Trigonal HfZrSn2S6Se2 from first principles

This crystal was built from TiSnS3Se (P3m1; itself made from SnS2 by substitution) by replacing Ti by Zr, then making a 1 + 1 superlattice of Zr and Hf (0001) planes (on the ordered crystal's own axes).

We optimised the atoms and lattice with plane-wave PBE+D3(BJ) in VASP, keeping the symmetry. We then ran the hybrid HSE06@PBE (GPAW) on the result. For comparison we relaxed it with the machine-learned potential SevenNet-l3i5+D3(BJ).

Computing times, on virtual CPUs of a shared server
Method | k-points | One run
PBE+D3(BJ) (VASP) | 9×9×1 | not given
GLLB-SC (GPAW) | 9×9×1 | 2.6 min on 2 CPUs
HSE06@PBE (GPAW) | 5×5×1 | 2.4 min on 4 CPUs
SevenNet-l3i5+D3(BJ) | n/a | under 1 s on 1 CPU
One run is the wall time to compute the 12-atom cell from scratch, at fixed geometry with those k-points, plus any analysis of its bands, orbitals and charges, which differs between methods.

The HSE06@PBE k-mesh misses a band edge, which was reached by a step of 0.12 eV along the PBE+D3(BJ) bands. The formation energy's elemental references include the S8 molecule.

The crystal is trigonal (P3m1). Its primitive cell in POSCAR format:
HfZrSn2S6Se2
1.0
3.6711 0 0
-1.8356 3.1793 0
0 0 23.6135
S Hf Zr Se Sn
6 1 1 2 2
Direct
0.3333 0.6667 0.3756
0.3333 0.6667 0.8753
0 0 0.4989
0 0 0.9996
0 0 0.2506
0 0 0.7502
0.3333 0.6667 0.0587
0.3333 0.6667 0.5588
0.6667 0.3333 0.1275
0.6667 0.3333 0.6288
0.6667 0.3333 0.3132
0.6667 0.3333 0.8129

Property | Method and value
Band gap (eV) | PBE+D3(BJ) gives 0.43, HSE06@PBE gives 1.24
Formation energy (eV/atom) | PBE+D3(BJ) gives −1.015, SevenNet-l3i5+D3(BJ) gives −1.014
Volume per atom (Å³) | PBE+D3(BJ) gives 22.97, SevenNet-l3i5+D3(BJ) gives 22.95
Bulk modulus (GPa) | SevenNet-l3i5+D3(BJ) gives 35

In PBE+D3(BJ) the gap is indirect; the valence edge is mainly Se p and S p; the conduction edge is mainly Zr d and S p.

At 0 K, SevenNet-l3i5+D3(BJ) finds no imaginary vibration in a supercell of 48 atoms.